Relaxed structures: BaFe2P2

In BaFe2P2 at 2.5 GPa, every Ba atom was replaced by Ca, Sr or La. Each began in the structure of BaFe2P2, and the atoms and the lattice relaxed at 2.5 GPa within its symmetry.

BaFe2P2 (I4/mmm), at 2.5 GPa, relaxed in PBEsol (VASP):
{"group": "I4/mmm", "cell": {"a": 3.754, "c": 11.899}, "sites": [["Ba", "2a", 0, 0, 0], ["Fe", "4d", 0, 0.5, 0.25], ["P", "4e", 0, 0, 0.3416]]}

BaFe2P2 (I4/mmm), at 2.5 GPa, relaxed in rSCAN (GPAW):
{"group": "I4/mmm", "cell": {"a": 3.778, "c": 12.231}, "sites": [["Ba", "2a", 0, 0, 0], ["Fe", "4d", 0, 0.5, 0.25], ["P", "4e", 0, 0, 0.3394]]}

CaFe2P2 (I4/mmm), at 2.5 GPa, relaxed in PBEsol (VASP):
{"group": "I4/mmm", "cell": {"a": 3.778, "c": 9.496}, "sites": [["Ca", "2a", 0, 0, 0], ["Fe", "4d", 0, 0.5, 0.25], ["P", "4e", 0, 0, 0.3642]]}

SrFe2P2 (I4/mmm), at 2.5 GPa, relaxed in PBEsol (VASP):
{"group": "I4/mmm", "cell": {"a": 3.771, "c": 10.836}, "sites": [["Fe", "4d", 0, 0.5, 0.25], ["P", "4e", 0, 0, 0.3491], ["Sr", "2a", 0, 0, 0]]}

LaFe2P2 (I4/mmm), at 2.5 GPa, relaxed in PBEsol (VASP):
{"group": "I4/mmm", "cell": {"a": 3.774, "c": 10.533}, "sites": [["Fe", "4d", 0, 0.5, 0.25], ["La", "2a", 0, 0, 0], ["P", "4e", 0, 0, 0.3528]]}

LaFe2P2 (I4/mmm), at 2.5 GPa, relaxed in rSCAN (GPAW):
{"group": "I4/mmm", "cell": {"a": 3.785, "c": 10.864}, "sites": [["Fe", "4d", 0, 0.5, 0.25], ["La", "2a", 0, 0, 0], ["P", "4e", 0, 0, 0.35]]}
